Pd4Ni2Ge2Si (Amm2)

The starting structure is that of Pd2Ge (P-62m), with 1/3 of the Ge replaced by Si and 1/3 of the Pd replaced by Ni in one ordered arrangement.

Method
We optimised the atoms and lattice with plane-wave r2SCAN in our DFT code, keeping the symmetry. We then ran the hybrid HISS (our DFT code) on the result. For comparison we relaxed it with PBEsol (our DFT code) and the machine-learned potential PET-OMat-S.

Computing times, on virtual CPUs of a shared AMD EPYC server
Method | k-points | One run
r2SCAN (our DFT code) | 9×6×6 | 1.8 min on 1 CPU
r2SCAN (VASP) | 9×6×6 | not given
PBEsol (our DFT code) | 9×6×6 | 75 s on 1 CPU
r2SCAN (our DFT code, second run) | 9×6×6 | 53 s on 1 CPU
HSE06 (our DFT code) | 9×6×6 | 75 s on 8 CPUs
HISS (our DFT code) | 9×6×6 | 94 s on 8 CPUs
PET-OMat-S | n/a | under 1 s on 1 CPU
One run is the wall time to compute the 9-atom cell from scratch, at fixed geometry with those k-points, plus any analysis of its bands, orbitals and charges, which differs between methods.

The properties listed below are for a state with no moment on Ni. HISS tends to make a metal's bands too wide and its moments too large, so a GGA is often nearer to measurement. HISS is a doubly range-separated hybrid on PBE, with exact exchange only at middle range. The density of states is a broadened average over interpolated bands, and can be 20% or more from the value at the Fermi level itself.

Structure
The crystal is orthorhombic (Amm2). Its primitive cell in fractional coordinates:
a, b, c = 3.517, 6.313, 6.313 Å; α, β, γ = 119°, 90°, 90°
Si 0.5 0.9894 0.9894
Ni 0 0.9986 0.7498
Ni 0 0.7498 0.9986
Ge 0 0.678 0.3367
Ge 0 0.3367 0.678
Pd 0.5 0.6145 0.6145
Pd 0.5 0.391 0.9895
Pd 0.5 0.9895 0.391
Pd 0 0.2526 0.2526

Stability
At 0 K, PBEsol finds no imaginary vibration at the zone centre.

Properties
Property | r2SCAN | PBEsol | PET-OMat-S | HISS
Formation energy (eV/atom) | −0.518 | −0.589 | −0.532 | n/a
Volume per atom (Å³) | 13.62 | 13.40 | 13.97 | n/a
Bulk modulus (GPa) | n/a | 192 | 163 | n/a
Density of states at E_F (states/eV per atom) | 0.25 | 0.26 | n/a | 0.18
Shear modulus (GPa) | n/a | 60 | 51 | n/a
Debye temperature from elasticity (K) | n/a | 347 | 325 | n/a
Highest phonon at Γ (cm⁻¹) | n/a | 384 | 357 | n/a

It has no band gap in r2SCAN. It has none in HSE06 or HISS either.